Computed properties of Co3FeSe4S4 (C2/m)

Co3FeSe4S4 was derived from Co3NiSe8 (C2/m) by replacing 50% of the Se by S in an ordered pattern, then replacing Ni by Fe.

Method
The geometry is from r2SCAN+rVV10 (our DFT code, 500 eV cutoff) under symmetry constraints. Single-point runs followed with the hybrid HSE06 (our DFT code).

Computing times, on virtual CPUs of a shared AMD EPYC server
Method | k-points | One run
r2SCAN+rVV10 (our DFT code) | 7×7×6 | 2 min on 4 CPUs
r2SCAN+rVV10 (VASP) | 7×7×6 | not given
r2SCAN+rVV10 (our DFT code, second run) | 7×7×6 | 1.9 min on 2 CPUs
HSE06 (our DFT code) | 7×7×6 | 2.9 min on 16 CPUs
PBEsol+DMFT (w2dynamics) | 6×6×6 | not given
One run is the wall time to compute the 12-atom cell from scratch, at fixed geometry with those k-points, plus any analysis of its bands, orbitals and charges, which differs between methods. DMFT's k-points and times are for primitive cells, which can have fewer atoms, and one run covers its bands and all the iterations of its loop.

A machine-learned potential finds that this structure, once disturbed, distorts and gains at least 5 meV per atom. r2SCAN+rVV10 tends to overstate a metal's moments. The formation energy's elemental references include the S8 molecule. HSE06 tends to make a metal's bands too wide and its moments too large, so a GGA is often nearer to measurement. The density of states is a broadened average over interpolated bands, and can be 20% or more from the value at the Fermi level itself. Bulk Co3FeSe4S4 was computed with parallel spins. At its relaxed geometry under rVV10, the lower of two antiparallel starts ends within 15 meV per magnetic atom, so the true order is left open. That test may not hold for r2SCAN+rVV10, which finds much larger moments.

Structure
The crystal is monoclinic (C2/m). Its primitive cell in extended XYZ format, in Å:
12
Lattice="5.1165 -3.2995 0.0179 5.1165 3.2995 0.0179 -5.0534 0 5.973" pbc="T T T"
Co 5.117 0 0.018
Co 0.032 1.65 2.995
Co 0.032 -1.65 2.995
Fe 0 0 0
Se -1.333 0 2.007
Se 6.512 0 4.001
Se 1.37 0 4.018
Se 3.81 0 1.991
S 6.254 -1.621 1.077
S -1.074 1.621 4.932
S -1.074 -1.621 4.932
S 6.254 1.621 1.077

Stability
At 0 K, rVV10 in our DFT code finds it unstable, with imaginary vibration at the zone centre (down to 95i cm⁻¹).

Properties
Property | r2SCAN+rVV10 | HSE06
Formation energy (eV/atom) | −0.372 | n/a
Spin moment per atom (μB) | 0.16 | 0.15
Volume per atom (Å³) | 16.86 | n/a
Density of states within 0.4 eV of E_F (states/eV per atom) | 0.58 | 0.32

It has no band gap in r2SCAN+rVV10, and the states at the Fermi level are mainly Co d and Se p. It has none in HSE06 either. rVV10 in our DFT code disagrees on the density of states within 0.4 eV of E_F, giving 0.86 states/eV per atom. Dynamical mean-field theory (PBEsol+DMFT in w2dynamics; U = 7.3 eV and J = 0.88 eV on Co d; U = 6.6 eV and J = 0.82 eV on Fe d; a static U of 3 eV on S p and 3 eV on Se p) describes the paramagnet at 600 K. Such results depend on U and J, and some true Mott insulators stay metals. The paramagnet is a metal whose quasiparticles are damped, so its mass enhancement is rough. It has a mass enhancement of 1.9 and unscreened d moments of up to 1.4 μB.